Relaxed structures: Mg2HgCdSe4

The Cd and Hg atoms of Mg2HgCdSe4 were arranged in different patterns on the sites that they share. All patterns used one cell of 24 atoms with 6 of these sites, and the atoms and the lattice relaxed.

Mg2HgCdSe4 (P31m), relaxed in PBEsol (VASP):
{"group": "P31m", "cell": {"a": 7.408, "c": 13.831}, "sites": [["Cd", "1a", 0, 0, 0.752], ["Cd", "2b", "1/3", "2/3", 0.2516], ["Hg", "1a", 0, 0, 0.2531], ["Hg", "2b", "1/3", "2/3", 0.7529], ["Mg", "3c", 0, 0.3321, 0.9983], ["Mg", "3c", 0, 0.3347, 0.4977], ["Se", "1a", 0, 0, 0.4452], ["Se", "1a", 0, 0, 0.9426], ["Se", "2b", "1/3", "2/3", 0.4423], ["Se", "2b", "1/3", "2/3", 0.945], ["Se", "3c", 0, 0.3316, 0.6845], ["Se", "3c", 0, 0.335, 0.185]]}

Mg2HgCdSe4 (P31m), relaxed in r2SCAN (VASP):
{"group": "P31m", "cell": {"a": 7.427, "c": 13.931}, "sites": [["Cd", "1a", 0, 0, 0.2475], ["Cd", "2b", "1/3", "2/3", 0.748], ["Hg", "1a", 0, 0, 0.7464], ["Hg", "2b", "1/3", "2/3", 0.2465], ["Mg", "3c", 0, 0.6652, 0.5021], ["Mg", "3c", 0, 0.6679, 0.0015], ["Se", "1a", 0, 0, 0.0568], ["Se", "1a", 0, 0, 0.5544], ["Se", "2b", "1/3", "2/3", 0.0545], ["Se", "2b", "1/3", "2/3", 0.5571], ["Se", "3c", 0, 0.6648, 0.8163], ["Se", "3c", 0, 0.6686, 0.3168]]}

Mg2HgCdSe4 (P3), relaxed in PBEsol (VASP):
{"group": "P3", "cell": {"a": 7.408, "c": 13.831}, "sites": [["Cd", "1a", 0, 0, 0.252], ["Cd", "1a", 0, 0, 0.7525], ["Cd", "1c", "2/3", "1/3", 0.2516], ["Hg", "1b", "1/3", "2/3", 0.2526], ["Hg", "1b", "1/3", "2/3", 0.7522], ["Hg", "1c", "2/3", "1/3", 0.7529], ["Mg", "3d", 0.0004, 0.3329, 0.9983], ["Mg", "3d", 0.3336, 0.001, 0.4977], ["Se", "1a", 0, 0, 0.4427], ["Se", "1a", 0, 0, 0.943], ["Se", "1b", "1/3", "2/3", 0.4448], ["Se", "1b", "1/3", "2/3", 0.9444], ["Se", "1c", "2/3", "1/3", 0.4424], ["Se", "1c", "2/3", "1/3", 0.945], ["Se", "3d", 0.3313, 0.0003, 0.6845], ["Se", "3d", 0.3332, 0.0019, 0.185]]}

Mg2HgCdSe4 (P3), relaxed in r2SCAN (VASP):
{"group": "P3", "cell": {"a": 7.427, "c": 13.931}, "sites": [["Cd", "1a", 0, 0, 0.2523], ["Cd", "1a", 0, 0, 0.7528], ["Cd", "1c", "2/3", "1/3", 0.2521], ["Hg", "1b", "1/3", "2/3", 0.2532], ["Hg", "1b", "1/3", "2/3", 0.753], ["Hg", "1c", "2/3", "1/3", 0.7536], ["Mg", "3d", 0.0004, 0.3328, 0.9985], ["Mg", "3d", 0.3336, 0.0011, 0.4979], ["Se", "1a", 0, 0, 0.4431], ["Se", "1a", 0, 0, 0.9434], ["Se", "1b", "1/3", "2/3", 0.4454], ["Se", "1b", "1/3", "2/3", 0.9452], ["Se", "1c", "2/3", "1/3", 0.4429], ["Se", "1c", "2/3", "1/3", 0.9456], ["Se", "3d", 0.3312, 0.0003, 0.6832], ["Se", "3d", 0.3332, 0.0021, 0.1837]]}
